Relaxed structures: C17H10FN3O2

Hydrostatic pressure was applied to C17H10FN3O2. The atoms and the lattice relaxed at each pressure.

C17H10FN3O2 (P-1), relaxed in rVV10 (our DFT code):
{"group": "P-1", "cell": {"a": 5.642, "b": 7.345, "c": 15.702, "alpha": 79.55, "beta": 89.23, "gamma": 85.84}, "sites": [["C", "2i", 0.1267, 0.1334, 0.6723], ["C", "2i", 0.1279, 0.5938, 0.7304], ["C", "2i", 0.1573, 0.6439, 0.6415], ["C", "2i", 0.2014, 0.0433, 0.7545], ["C", "2i", 0.2817, 0.13, 0.6031], ["C", "2i", 0.2904, 0.4293, 0.8732], ["C", "2i", 0.3098, 0.7328, 0.1231], ["C", "2i", 0.3103, 0.4874, 0.7817], ["C", "2i", 0.371, 0.5926, 0.6022], ["C", "2i", 0.3939, 0.8442, 0.932], ["C", "2i", 0.4183, 0.0472, 0.3051], ["C", "2i", 0.4294, 0.9512, 0.7667], ["C", "2i", 0.4445, 0.5101, 0.3486], ["C", "2i", 0.4722, 0.3238, 0.9191], ["C", "2i", 0.478, 0.5635, 0.2595], ["C", "2i", 0.4908, 0.9574, 0.3876], ["C", "2i", 0.4926, 0.1455, 0.1475], ["F", "2i", 0.2071, 0.2198, 0.522], ["H", "2i", 0.0163, 0.7253, 0.602], ["H", "2i", 0.033, 0.3642, 0.2369], ["H", "2i", 0.0487, 0.7949, 0.3375], ["H", "2i", 0.0808, 0.0461, 0.8091], ["H", "2i", 0.1296, 0.4692, 0.9065], ["H", "2i", 0.2247, 0.9019, 0.9519], ["H", "2i", 0.2407, 0.1157, 0.2959], ["H", "2i", 0.2768, 0.5476, 0.3782], ["H", "2i", 0.3734, 0.9559, 0.4433], ["H", "2i", 0.395, 0.6342, 0.5326], ["N", "2i", 0.2523, 0.3222, 0.0525], ["N", "2i", 0.2788, 0.2491, 0.1346], ["N", "2i", 0.4528, 0.2652, 0.0101], ["O", "2i", 0.1386, 0.8293, 0.0891], ["O", "2i", 0.2965, 0.6694, 0.2122]]}

C17H10FN3O2 (P-1), at 1.5 GPa, relaxed in rVV10 (our DFT code):
{"group": "P-1", "cell": {"a": 5.482, "b": 7.058, "c": 15.51, "alpha": 80.2, "beta": 89.64, "gamma": 86.75}, "sites": [["C", "2i", 0.1207, 0.1374, 0.6688], ["C", "2i", 0.1243, 0.5988, 0.7281], ["C", "2i", 0.1535, 0.6486, 0.6385], ["C", "2i", 0.1961, 0.0462, 0.7518], ["C", "2i", 0.2801, 0.1338, 0.5995], ["C", "2i", 0.2886, 0.4326, 0.8721], ["C", "2i", 0.3034, 0.735, 0.1234], ["C", "2i", 0.3103, 0.49, 0.7798], ["C", "2i", 0.3711, 0.5946, 0.5988], ["C", "2i", 0.3894, 0.844, 0.9308], ["C", "2i", 0.4138, 0.0466, 0.3077], ["C", "2i", 0.4295, 0.9527, 0.7644], ["C", "2i", 0.4395, 0.5094, 0.3514], ["C", "2i", 0.4731, 0.5631, 0.2615], ["C", "2i", 0.4735, 0.3237, 0.9186], ["C", "2i", 0.4868, 0.9551, 0.391], ["C", "2i", 0.4909, 0.1437, 0.1488], ["F", "2i", 0.2039, 0.2269, 0.5178], ["H", "2i", 0.0098, 0.7327, 0.5989], ["H", "2i", 0.0389, 0.357, 0.2384], ["H", "2i", 0.0585, 0.7892, 0.3417], ["H", "2i", 0.0727, 0.0492, 0.8069], ["H", "2i", 0.1246, 0.4751, 0.9056], ["H", "2i", 0.2131, 0.8997, 0.95], ["H", "2i", 0.2321, 0.1162, 0.2981], ["H", "2i", 0.268, 0.5471, 0.3816], ["H", "2i", 0.3652, 0.953, 0.4468], ["H", "2i", 0.3948, 0.6357, 0.5286], ["N", "2i", 0.2425, 0.3177, 0.0519], ["N", "2i", 0.2689, 0.2443, 0.1349], ["N", "2i", 0.4517, 0.2636, 0.0102], ["O", "2i", 0.1289, 0.834, 0.0884], ["O", "2i", 0.2876, 0.6709, 0.2133]]}

C17H10FN3O2 (P-1), at 1.5 GPa, relaxed in r2SCAN+D3(BJ) (our DFT code):
{"group": "P-1", "cell": {"a": 5.473, "b": 7.034, "c": 15.415, "alpha": 80.38, "beta": 89.86, "gamma": 86.84}, "sites": [["C", "2i", 0.1237, 0.1364, 0.6698], ["C", "2i", 0.1268, 0.5982, 0.7278], ["C", "2i", 0.1569, 0.6479, 0.6383], ["C", "2i", 0.1988, 0.045, 0.7526], ["C", "2i", 0.2822, 0.1335, 0.6005], ["C", "2i", 0.289, 0.4327, 0.8719], ["C", "2i", 0.3052, 0.7339, 0.1236], ["C", "2i", 0.3115, 0.4899, 0.7798], ["C", "2i", 0.3742, 0.5941, 0.5993], ["C", "2i", 0.3906, 0.8431, 0.9314], ["C", "2i", 0.4131, 0.047, 0.3066], ["C", "2i", 0.431, 0.9519, 0.7652], ["C", "2i", 0.4378, 0.5095, 0.3506], ["C", "2i", 0.4724, 0.5628, 0.2609], ["C", "2i", 0.4726, 0.3243, 0.9185], ["C", "2i", 0.4858, 0.9554, 0.3898], ["C", "2i", 0.4902, 0.1451, 0.148], ["F", "2i", 0.2074, 0.2256, 0.5198], ["H", "2i", 0.0143, 0.7315, 0.5984], ["H", "2i", 0.0361, 0.3582, 0.2392], ["H", "2i", 0.0546, 0.7906, 0.3406], ["H", "2i", 0.076, 0.0477, 0.8076], ["H", "2i", 0.1256, 0.4752, 0.905], ["H", "2i", 0.2155, 0.8988, 0.9505], ["H", "2i", 0.2325, 0.1166, 0.2969], ["H", "2i", 0.2671, 0.5475, 0.3804], ["H", "2i", 0.3653, 0.953, 0.4455], ["H", "2i", 0.3987, 0.6347, 0.5292], ["N", "2i", 0.2454, 0.3186, 0.0511], ["N", "2i", 0.2704, 0.2461, 0.1337], ["N", "2i", 0.4515, 0.2646, 0.0099], ["O", "2i", 0.133, 0.8326, 0.0884], ["O", "2i", 0.2896, 0.6698, 0.2125]]}

C17H10FN3O2 (P-1), at 1.5 GPa, relaxed in HSE06+D3(BJ) (our DFT code):
{"group": "P-1", "cell": {"a": 5.505, "b": 7.107, "c": 15.417, "alpha": 80.1, "beta": 89.48, "gamma": 86.24}, "sites": [["C", "2i", 0.122, 0.1354, 0.6706], ["C", "2i", 0.1254, 0.5978, 0.7291], ["C", "2i", 0.1557, 0.6474, 0.6397], ["C", "2i", 0.1975, 0.0445, 0.7532], ["C", "2i", 0.2788, 0.1328, 0.6009], ["C", "2i", 0.2877, 0.4323, 0.8731], ["C", "2i", 0.3086, 0.7325, 0.1239], ["C", "2i", 0.3092, 0.4899, 0.7807], ["C", "2i", 0.372, 0.5936, 0.6006], ["C", "2i", 0.3911, 0.8428, 0.9318], ["C", "2i", 0.4171, 0.0465, 0.3065], ["C", "2i", 0.4285, 0.9519, 0.7654], ["C", "2i", 0.4417, 0.51, 0.3496], ["C", "2i", 0.4702, 0.3248, 0.9191], ["C", "2i", 0.4763, 0.5631, 0.2599], ["C", "2i", 0.4901, 0.9553, 0.3895], ["C", "2i", 0.4921, 0.1451, 0.1479], ["F", "2i", 0.204, 0.2227, 0.5207], ["H", "2i", 0.0136, 0.7306, 0.5997], ["H", "2i", 0.0372, 0.3583, 0.2379], ["H", "2i", 0.0563, 0.7924, 0.3394], ["H", "2i", 0.0754, 0.0472, 0.8083], ["H", "2i", 0.125, 0.4741, 0.9067], ["H", "2i", 0.2171, 0.8982, 0.9515], ["H", "2i", 0.2367, 0.1156, 0.2972], ["H", "2i", 0.2713, 0.5481, 0.3793], ["H", "2i", 0.3702, 0.953, 0.4454], ["H", "2i", 0.3967, 0.6345, 0.5304], ["N", "2i", 0.2486, 0.3176, 0.052], ["N", "2i", 0.2738, 0.2458, 0.134], ["N", "2i", 0.4507, 0.2648, 0.0104], ["O", "2i", 0.1371, 0.8298, 0.089], ["O", "2i", 0.2949, 0.6691, 0.2119]]}

C17H10FN3O2 (P-1), at 3 GPa, relaxed in rVV10 (our DFT code):
{"group": "P-1", "cell": {"a": 5.388, "b": 6.877, "c": 15.355, "alpha": 80.97, "beta": 89.83, "gamma": 87.21}, "sites": [["C", "2i", 0.1188, 0.1384, 0.668], ["C", "2i", 0.1241, 0.6018, 0.7262], ["C", "2i", 0.1542, 0.6507, 0.636], ["C", "2i", 0.1957, 0.0467, 0.7513], ["C", "2i", 0.2802, 0.1344, 0.5981], ["C", "2i", 0.288, 0.435, 0.871], ["C", "2i", 0.2986, 0.7357, 0.1237], ["C", "2i", 0.3119, 0.4915, 0.7783], ["C", "2i", 0.3751, 0.595, 0.5963], ["C", "2i", 0.389, 0.8431, 0.9305], ["C", "2i", 0.4087, 0.0473, 0.3092], ["C", "2i", 0.4328, 0.9525, 0.7634], ["C", "2i", 0.4329, 0.5096, 0.3535], ["C", "2i", 0.4677, 0.5625, 0.263], ["C", "2i", 0.4742, 0.3241, 0.9181], ["C", "2i", 0.4829, 0.9548, 0.3928], ["C", "2i", 0.4869, 0.1438, 0.1494], ["F", "2i", 0.2012, 0.2294, 0.5165], ["H", "2i", 0.0095, 0.7366, 0.5962], ["H", "2i", 0.041, 0.3525, 0.24], ["H", "2i", 0.0628, 0.7873, 0.3424], ["H", "2i", 0.0713, 0.0496, 0.8071], ["H", "2i", 0.1215, 0.4797, 0.9045], ["H", "2i", 0.2082, 0.8977, 0.9492], ["H", "2i", 0.2244, 0.1177, 0.2998], ["H", "2i", 0.2587, 0.5476, 0.3839], ["H", "2i", 0.359, 0.9518, 0.449], ["H", "2i", 0.3993, 0.6353, 0.5256], ["N", "2i", 0.235, 0.3168, 0.0512], ["N", "2i", 0.2602, 0.2431, 0.1349], ["N", "2i", 0.4495, 0.2636, 0.0099], ["O", "2i", 0.1222, 0.8362, 0.0879], ["O", "2i", 0.2802, 0.6714, 0.214]]}

C17H10FN3O2 (P-1), at 3 GPa, relaxed in r2SCAN+D3(BJ) (our DFT code):
{"group": "P-1", "cell": {"a": 5.37, "b": 6.853, "c": 15.267, "alpha": 99.01, "beta": 90.01, "gamma": 92.63}, "sites": [["C", "2i", 0.1211, 0.8615, 0.6686], ["C", "2i", 0.1259, 0.3985, 0.726], ["C", "2i", 0.1568, 0.3493, 0.6359], ["C", "2i", 0.1975, 0.9536, 0.7518], ["C", "2i", 0.2816, 0.8649, 0.5987], ["C", "2i", 0.2878, 0.5649, 0.8709], ["C", "2i", 0.3007, 0.265, 0.1238], ["C", "2i", 0.3126, 0.5083, 0.7783], ["C", "2i", 0.3771, 0.405, 0.5968], ["C", "2i", 0.3899, 0.157, 0.9309], ["C", "2i", 0.4084, 0.9528, 0.3084], ["C", "2i", 0.4318, 0.4908, 0.3527], ["C", "2i", 0.4337, 0.0476, 0.764], ["C", "2i", 0.4674, 0.4376, 0.2623], ["C", "2i", 0.473, 0.6755, 0.918], ["C", "2i", 0.4824, 0.0456, 0.392], ["C", "2i", 0.4866, 0.8555, 0.1488], ["F", "2i", 0.2042, 0.7709, 0.518], ["H", "2i", 0.0128, 0.2637, 0.596], ["H", "2i", 0.0388, 0.6465, 0.2405], ["H", "2i", 0.0598, 0.2125, 0.3417], ["H", "2i", 0.0737, 0.9508, 0.8074], ["H", "2i", 0.1219, 0.5204, 0.9041], ["H", "2i", 0.2104, 0.1021, 0.9496], ["H", "2i", 0.2249, 0.8825, 0.299], ["H", "2i", 0.2584, 0.4527, 0.3829], ["H", "2i", 0.3595, 0.0487, 0.4481], ["H", "2i", 0.4018, 0.3651, 0.5262], ["N", "2i", 0.238, 0.6825, 0.0507], ["N", "2i", 0.2621, 0.7555, 0.1339], ["N", "2i", 0.4494, 0.7358, 0.0097], ["O", "2i", 0.1265, 0.1649, 0.0878], ["O", "2i", 0.2823, 0.3296, 0.2131]]}

C17H10FN3O2 (P-1), at 4.5 GPa, relaxed in rVV10 (our DFT code):
{"group": "P-1", "cell": {"a": 5.315, "b": 6.752, "c": 15.245, "alpha": 81.46, "beta": 89.97, "gamma": 87.63}, "sites": [["C", "2i", 0.1171, 0.1398, 0.6676], ["C", "2i", 0.124, 0.6041, 0.7251], ["C", "2i", 0.1544, 0.6528, 0.6345], ["C", "2i", 0.1956, 0.0477, 0.751], ["C", "2i", 0.2797, 0.1358, 0.5972], ["C", "2i", 0.2872, 0.4371, 0.8704], ["C", "2i", 0.295, 0.7353, 0.1237], ["C", "2i", 0.3131, 0.4929, 0.7774], ["C", "2i", 0.3774, 0.5959, 0.5946], ["C", "2i", 0.3888, 0.8428, 0.9301], ["C", "2i", 0.4048, 0.0472, 0.3104], ["C", "2i", 0.4284, 0.509, 0.3549], ["C", "2i", 0.4354, 0.9528, 0.7627], ["C", "2i", 0.4636, 0.5617, 0.2639], ["C", "2i", 0.4746, 0.3247, 0.9178], ["C", "2i", 0.4803, 0.9538, 0.3942], ["C", "2i", 0.4838, 0.1436, 0.1498], ["F", "2i", 0.1992, 0.232, 0.5155], ["H", "2i", 0.0089, 0.7404, 0.5947], ["H", "2i", 0.0424, 0.3493, 0.2408], ["H", "2i", 0.0663, 0.7852, 0.3428], ["H", "2i", 0.0705, 0.0504, 0.8072], ["H", "2i", 0.1189, 0.483, 0.904], ["H", "2i", 0.205, 0.8969, 0.9486], ["H", "2i", 0.2185, 0.118, 0.3012], ["H", "2i", 0.2522, 0.5469, 0.3857], ["H", "2i", 0.3546, 0.95, 0.4505], ["H", "2i", 0.4017, 0.6357, 0.5236], ["N", "2i", 0.2298, 0.3165, 0.0509], ["N", "2i", 0.2543, 0.2427, 0.135], ["N", "2i", 0.4481, 0.2636, 0.0098], ["O", "2i", 0.1172, 0.8366, 0.0873], ["O", "2i", 0.2744, 0.6709, 0.2143]]}

C17H10FN3O2 (P-1), at 4.5 GPa, relaxed in HSE06+D3(BJ) (VASP):
{"group": "P-1", "cell": {"a": 5.299, "b": 6.729, "c": 15.141, "alpha": 81.33, "beta": 89.77, "gamma": 87.47}, "sites": [["C", "2i", 0.1171, 0.1396, 0.6685], ["C", "2i", 0.1238, 0.6043, 0.7254], ["C", "2i", 0.1554, 0.6529, 0.6349], ["C", "2i", 0.1954, 0.0474, 0.7518], ["C", "2i", 0.2783, 0.1359, 0.5979], ["C", "2i", 0.2859, 0.4372, 0.871], ["C", "2i", 0.2991, 0.7342, 0.1245], ["C", "2i", 0.3116, 0.4935, 0.7776], ["C", "2i", 0.378, 0.5956, 0.5954], ["C", "2i", 0.3894, 0.8427, 0.9308], ["C", "2i", 0.4074, 0.047, 0.31], ["C", "2i", 0.4295, 0.5093, 0.354], ["C", "2i", 0.4338, 0.9527, 0.7632], ["C", "2i", 0.4663, 0.562, 0.2632], ["C", "2i", 0.4718, 0.3254, 0.9179], ["C", "2i", 0.483, 0.9536, 0.3936], ["C", "2i", 0.4854, 0.1445, 0.1493], ["F", "2i", 0.1976, 0.2298, 0.5169], ["H", "2i", 0.0105, 0.7395, 0.5949], ["H", "2i", 0.0424, 0.3493, 0.2404], ["H", "2i", 0.0662, 0.7861, 0.3413], ["H", "2i", 0.0712, 0.0503, 0.8083], ["H", "2i", 0.1182, 0.483, 0.9048], ["H", "2i", 0.2071, 0.8975, 0.95], ["H", "2i", 0.2215, 0.1177, 0.3011], ["H", "2i", 0.2536, 0.5473, 0.3847], ["H", "2i", 0.3586, 0.9501, 0.4503], ["H", "2i", 0.4033, 0.6352, 0.5244], ["N", "2i", 0.2347, 0.317, 0.051], ["N", "2i", 0.2581, 0.2442, 0.1345], ["N", "2i", 0.4471, 0.2643, 0.01], ["O", "2i", 0.1227, 0.835, 0.0879], ["O", "2i", 0.2802, 0.6703, 0.2135]]}
